Relaxed structures: GaSe

In GaSe, every Se atom was replaced by S or Te. Each began in the structure of GaSe, and the atoms and the lattice relaxed within its symmetry.

GaS (P63/mmc), held on the lattice of GaSe, relaxed in PBE+D3(BJ) (GPAW):
{"group": "P6_3/mmc", "cell": {"a": 3.777, "c": 15.967}, "sites": [["Ga", "4f", "1/3", "2/3", 0.1725], ["S", "4f", "1/3", "2/3", 0.6084]]}
